Relaxed structures: Ga2PAs

In Ga2PAs, every As atom was replaced by N or Sb. Each began in the structure of Ga2PAs, and the atoms and the lattice relaxed within its symmetry.

Ga2PSb (P-4m2), relaxed in PBEsol (VASP):
{"group": "P-4m2", "cell": {"a": 4.078, "c": 5.79}, "sites": [["Ga", "2g", 0, 0.5, 0.2233], ["P", "1a", 0, 0, 0], ["Sb", "1c", 0.5, 0.5, 0.5]]}

Ga2PSb (P-4m2), held on the lattice of Ga2PAs, relaxed in PBEsol (VASP):
{"group": "P-4m2", "cell": {"a": 3.924, "c": 5.547}, "sites": [["Ga", "2g", 0, 0.5, 0.2209], ["P", "1a", 0, 0, 0], ["Sb", "1c", 0.5, 0.5, 0.5]]}

Ga2PSb (P-4m2), held on the lattice of Ga2PAs, relaxed in LDA (GPAW):
{"group": "P-4m2", "cell": {"a": 3.913, "c": 5.53}, "sites": [["Ga", "2g", 0, 0.5, 0.2238], ["P", "1a", 0, 0, 0], ["Sb", "1c", 0.5, 0.5, 0.5]]}

Ga2PSb (P-4m2), held on the lattice of Ga2PAs, relaxed in r2SCAN (VASP):
{"group": "P-4m2", "cell": {"a": 3.931, "c": 5.559}, "sites": [["Ga", "2g", 0, 0.5, 0.2217], ["P", "1a", 0, 0, 0], ["Sb", "1c", 0.5, 0.5, 0.5]]}
